Computed properties of B3AlN3As (P3m1)

B3AlN3As was modelled from Ga3AlN3As (P3m1; itself made from GaN by substitution) by replacing Ga by B.

Structure relaxed by PBEsol in a DFT program. Relaxed separately: the machine-learned potential PET-MAD-S 1.6 and r2SCAN.

Computing times, on virtual CPUs of a shared Intel Xeon (Granite Rapids) server
Method | k-points | One run
PBEsol | 13×13×2 | 87 s on 1 CPU
r2SCAN | 13×13×2 | 88 s on 1 CPU
PET-MAD-S 1.6 | n/a | under 1 s on 1 CPU
One run is the wall time to compute the 16-atom cell from scratch, at fixed geometry with those k-points, plus any analysis of its bands, orbitals and charges, which differs between methods.

An atom moved by 1.6 Å as the cell relaxed, so its bonds may not be those that it was built with. The cell's proportions changed by 35% as it relaxed. A machine-learned potential finds that this structure, once disturbed, distorts and gains at least 31 meV per atom. The density of states is a broadened average over interpolated bands, and can be 20% or more from the value at the Fermi level itself.

data_B3AlN3As
_symmetry_space_group_name_H-M 'P3m1'
_symmetry_Int_Tables_number 156
_cell_length_a 2.603
_cell_length_b 2.603
_cell_length_c 23.898
_cell_angle_alpha 90
_cell_angle_beta 90
_cell_angle_gamma 120
loop_
_atom_site_label
_atom_site_fract_x
_atom_site_fract_y
_atom_site_fract_z
N1 0 0 0.7397
N2 0.3333 0.6667 0.8273
N3 0 0 0.564
N4 0.3333 0.6667 0.6519
N5 0.3333 0.6667 0.4756
N6 0.3333 0.6667 0.1513
Al1 0.3333 0.6667 0.2367
Al2 0.3333 0.6667 0.9094
B1 0 0 0.8067
B2 0.3333 0.6667 0.7185
B3 0 0 0.6306
B4 0.3333 0.6667 0.5428
B5 0 0 0.4556
B6 0 0 0.135
As1 0 0 0.3648
As2 0 0 0.0401

At 0 K, PET-MAD-S 1.6 finds it unstable, with imaginary vibration at the zone centre (down to 55i cm⁻¹).

Property | PBEsol | PET-MAD-S 1.6 | r2SCAN
Formation energy (eV/atom) | −0.807 | −0.793 | −0.765
Volume per atom (Å³) | 8.76 | 8.65 | 8.96
Density of states within 0.4 eV of E_F (states/eV per atom) | 0.10 | n/a | 0.10

It has no band gap in PBEsol.